Relaxed structures: Pt6SiGe3

A uniaxial stress strained Pt6SiGe3 along [100]. Positive strain is tensile. Indices refer to the conventional cell of the ordered crystal (C2/m). The atoms and the rest of the lattice relaxed, so that the only stress is the imposed one.

Pt6SiGe3 (C2/m), relaxed in vdW-DF2 (VASP):
{"group": "C2/m", "cell": {"a": 12.852, "b": 3.582, "c": 7.875, "beta": 90.4}, "sites": [["Ge", "2c", 0, 0, 0.5], ["Ge", "4i", 0.243, 0.5, 0.2503], ["Pt", "4i", 0.0333, 0.5, 0.2386], ["Pt", "4i", 0.1573, 0.5, 0.9407], ["Pt", "4i", 0.1578, 0.5, 0.5572], ["Si", "2a", 0, 0, 0]]}

Pt6SiGe3 (C2/m), relaxed in r2SCAN+SOC (our DFT code):
{"group": "C2/m", "cell": {"a": 12.274, "b": 3.381, "c": 7.629, "beta": 90.29}, "sites": [["Ge", "2c", 0, 0, 0.5], ["Ge", "4i", 0.2429, 0.5, 0.2496], ["Pt", "4i", 0.0345, 0.5, 0.2431], ["Pt", "4i", 0.1568, 0.5, 0.9442], ["Pt", "4i", 0.1585, 0.5, 0.5554], ["Si", "2a", 0, 0, 0]]}

Pt6SiGe3 (C2/m), relaxed in HSE06 (our DFT code):
{"group": "C2/m", "cell": {"a": 12.31, "b": 3.331, "c": 7.659, "beta": 90.27}, "sites": [["Ge", "2c", 0, 0, 0.5], ["Ge", "4i", 0.2421, 0.5, 0.2495], ["Pt", "4i", 0.0339, 0.5, 0.2431], ["Pt", "4i", 0.1566, 0.5, 0.945], ["Pt", "4i", 0.1583, 0.5, 0.5547], ["Si", "2a", 0, 0, 0]]}

Pt6SiGe3 (C2/m), relaxed in LDA (SIESTA):
{"group": "C2/m", "cell": {"a": 12.163, "b": 3.347, "c": 7.633, "beta": 90.19}, "sites": [["Ge", "2c", 0, 0, 0.5], ["Ge", "4i", 0.2428, 0.5, 0.2495], ["Pt", "4i", 0.0328, 0.5, 0.2431], ["Pt", "4i", 0.1567, 0.5, 0.9452], ["Pt", "4i", 0.1588, 0.5, 0.5552], ["Si", "2a", 0, 0, 0]]}

Pt6SiGe3 (C2/m), -0.8% uniaxial strain along [100], relaxed in r2SCAN (our DFT code):
{"group": "C2/m", "cell": {"a": 12.202, "b": 3.383, "c": 7.667, "beta": 90.28}, "sites": [["Ge", "2c", 0, 0, 0.5], ["Ge", "4i", 0.2433, 0.5, 0.2497], ["Pt", "4i", 0.0348, 0.5, 0.2434], ["Pt", "4i", 0.1568, 0.5, 0.9444], ["Pt", "4i", 0.1585, 0.5, 0.5557], ["Si", "2a", 0, 0, 0]]}

Pt6SiGe3 (C2/m), -0.8% uniaxial strain along [100], relaxed in PBEsol (our DFT code):
{"group": "C2/m", "cell": {"a": 12.132, "b": 3.362, "c": 7.661, "beta": 90.22}, "sites": [["Ge", "2c", 0, 0, 0.5], ["Ge", "4i", 0.2432, 0.5, 0.2496], ["Pt", "4i", 0.034, 0.5, 0.2439], ["Pt", "4i", 0.157, 0.5, 0.945], ["Pt", "4i", 0.1589, 0.5, 0.5554], ["Si", "2a", 0, 0, 0]]}

Pt6SiGe3 (C2/m), -0.8% uniaxial strain along [100], relaxed in HSE06 (our DFT code):
{"group": "C2/m", "cell": {"a": 12.212, "b": 3.342, "c": 7.683, "beta": 90.23}, "sites": [["Ge", "2c", 0, 0, 0.5], ["Ge", "4i", 0.2427, 0.5, 0.2495], ["Pt", "4i", 0.0341, 0.5, 0.2434], ["Pt", "4i", 0.1567, 0.5, 0.9453], ["Pt", "4i", 0.1584, 0.5, 0.5547], ["Si", "2a", 0, 0, 0]]}

Pt6SiGe3 (C2/m), +0.8% uniaxial strain along [100], relaxed in r2SCAN (our DFT code):
{"group": "C2/m", "cell": {"a": 12.399, "b": 3.362, "c": 7.618, "beta": 90.37}, "sites": [["Ge", "2c", 0, 0, 0.5], ["Ge", "4i", 0.2422, 0.5, 0.2496], ["Pt", "4i", 0.0344, 0.5, 0.2427], ["Pt", "4i", 0.1566, 0.5, 0.9438], ["Pt", "4i", 0.1583, 0.5, 0.5556], ["Si", "2a", 0, 0, 0]]}

Pt6SiGe3 (C2/m), +0.8% uniaxial strain along [100], relaxed in PBEsol (our DFT code):
{"group": "C2/m", "cell": {"a": 12.328, "b": 3.338, "c": 7.616, "beta": 90.31}, "sites": [["Ge", "2c", 0, 0, 0.5], ["Ge", "4i", 0.2419, 0.5, 0.2495], ["Pt", "4i", 0.0338, 0.5, 0.2433], ["Pt", "4i", 0.1567, 0.5, 0.9444], ["Pt", "4i", 0.1586, 0.5, 0.5554], ["Si", "2a", 0, 0, 0]]}

Pt6SiGe3 (C2/m), +0.8% uniaxial strain along [100], relaxed in HSE06 (our DFT code):
{"group": "C2/m", "cell": {"a": 12.41, "b": 3.319, "c": 7.636, "beta": 90.32}, "sites": [["Ge", "2c", 0, 0, 0.5], ["Ge", "4i", 0.2415, 0.5, 0.2494], ["Pt", "4i", 0.0337, 0.5, 0.2428], ["Pt", "4i", 0.1565, 0.5, 0.9447], ["Pt", "4i", 0.1582, 0.5, 0.5546], ["Si", "2a", 0, 0, 0]]}

Pt6SiGe3 (C2/m), +1.6% uniaxial strain along [100], relaxed in r2SCAN (our DFT code):
{"group": "C2/m", "cell": {"a": 12.497, "b": 3.351, "c": 7.596, "beta": 90.42}, "sites": [["Ge", "2c", 0, 0, 0.5], ["Ge", "4i", 0.2418, 0.5, 0.2496], ["Pt", "4i", 0.0343, 0.5, 0.2424], ["Pt", "4i", 0.1564, 0.5, 0.9436], ["Pt", "4i", 0.1581, 0.5, 0.5555], ["Si", "2a", 0, 0, 0]]}

Pt6SiGe3 (C2/m), +1.6% uniaxial strain along [100], relaxed in PBEsol (our DFT code):
{"group": "C2/m", "cell": {"a": 12.426, "b": 3.325, "c": 7.596, "beta": 90.36}, "sites": [["Ge", "2c", 0, 0, 0.5], ["Ge", "4i", 0.2414, 0.5, 0.2495], ["Pt", "4i", 0.0338, 0.5, 0.243], ["Pt", "4i", 0.1565, 0.5, 0.9442], ["Pt", "4i", 0.1584, 0.5, 0.5553], ["Si", "2a", 0, 0, 0]]}

Pt6SiGe3 (C2/m), +1.6% uniaxial strain along [100], relaxed in vdW-DF2 (VASP):
{"group": "C2/m", "cell": {"a": 13.068, "b": 3.583, "c": 7.786, "beta": 90.52}, "sites": [["Ge", "2c", 0, 0, 0.5], ["Ge", "4i", 0.2431, 0.5, 0.2508], ["Pt", "4i", 0.0312, 0.5, 0.2346], ["Pt", "4i", 0.1564, 0.5, 0.553], ["Pt", "4i", 0.1591, 0.5, 0.9391], ["Si", "2a", 0, 0, 0]]}

Pt6SiGe3 (C2/m), +1.6% uniaxial strain along [100], relaxed in r2SCAN+SOC (our DFT code):
{"group": "C2/m", "cell": {"a": 12.469, "b": 3.358, "c": 7.585, "beta": 90.39}, "sites": [["Ge", "2c", 0, 0, 0.5], ["Ge", "4i", 0.2419, 0.5, 0.2495], ["Pt", "4i", 0.0344, 0.5, 0.2426], ["Pt", "4i", 0.1564, 0.5, 0.9437], ["Pt", "4i", 0.1582, 0.5, 0.5553], ["Si", "2a", 0, 0, 0]]}

Pt6SiGe3 (C2/m), +1.6% uniaxial strain along [100], relaxed in HSE06 (our DFT code):
{"group": "C2/m", "cell": {"a": 12.508, "b": 3.307, "c": 7.616, "beta": 90.37}, "sites": [["Ge", "2c", 0, 0, 0.5], ["Ge", "4i", 0.241, 0.5, 0.2494], ["Pt", "4i", 0.0336, 0.5, 0.2425], ["Pt", "4i", 0.1563, 0.5, 0.9446], ["Pt", "4i", 0.1581, 0.5, 0.5545], ["Si", "2a", 0, 0, 0]]}

Pt6SiGe3 (C2/m), +1.6% uniaxial strain along [100], relaxed in LDA (SIESTA):
{"group": "C2/m", "cell": {"a": 12.357, "b": 3.325, "c": 7.587, "beta": 90.29}, "sites": [["Ge", "2c", 0, 0, 0.5], ["Ge", "4i", 0.2417, 0.5, 0.2494], ["Pt", "4i", 0.0327, 0.5, 0.2425], ["Pt", "4i", 0.1564, 0.5, 0.9445], ["Pt", "4i", 0.1585, 0.5, 0.5552], ["Si", "2a", 0, 0, 0]]}

Pt6SiGe3 (C2/m), +1.6% uniaxial strain along [100], other dimensions held, relaxed in r2SCAN (our DFT code):
{"group": "C2/m", "cell": {"a": 12.497, "b": 3.373, "c": 7.641, "beta": 90.32}, "sites": [["Ge", "2c", 0, 0, 0.5], ["Ge", "4i", 0.2422, 0.5, 0.2497], ["Pt", "4i", 0.0343, 0.5, 0.2422], ["Pt", "4i", 0.1564, 0.5, 0.9437], ["Pt", "4i", 0.158, 0.5, 0.5553], ["Si", "2a", 0, 0, 0]]}

Pt6SiGe3 (C2/m), +1.6% uniaxial strain along [100], other dimensions held, relaxed in PBEsol (our DFT code):
{"group": "C2/m", "cell": {"a": 12.426, "b": 3.35, "c": 7.638, "beta": 90.27}, "sites": [["Ge", "2c", 0, 0, 0.5], ["Ge", "4i", 0.2419, 0.5, 0.2496], ["Pt", "4i", 0.0337, 0.5, 0.2429], ["Pt", "4i", 0.1566, 0.5, 0.9443], ["Pt", "4i", 0.1584, 0.5, 0.5552], ["Si", "2a", 0, 0, 0]]}

Pt6SiGe3 (C2/m), +1.6% uniaxial strain along [100], other dimensions held, relaxed in HSE06 (our DFT code):
{"group": "C2/m", "cell": {"a": 12.508, "b": 3.331, "c": 7.656, "beta": 90.28}, "sites": [["Ge", "2c", 0, 0, 0.5], ["Ge", "4i", 0.2415, 0.5, 0.2495], ["Pt", "4i", 0.0335, 0.5, 0.2423], ["Pt", "4i", 0.1564, 0.5, 0.9446], ["Pt", "4i", 0.158, 0.5, 0.5543], ["Si", "2a", 0, 0, 0]]}
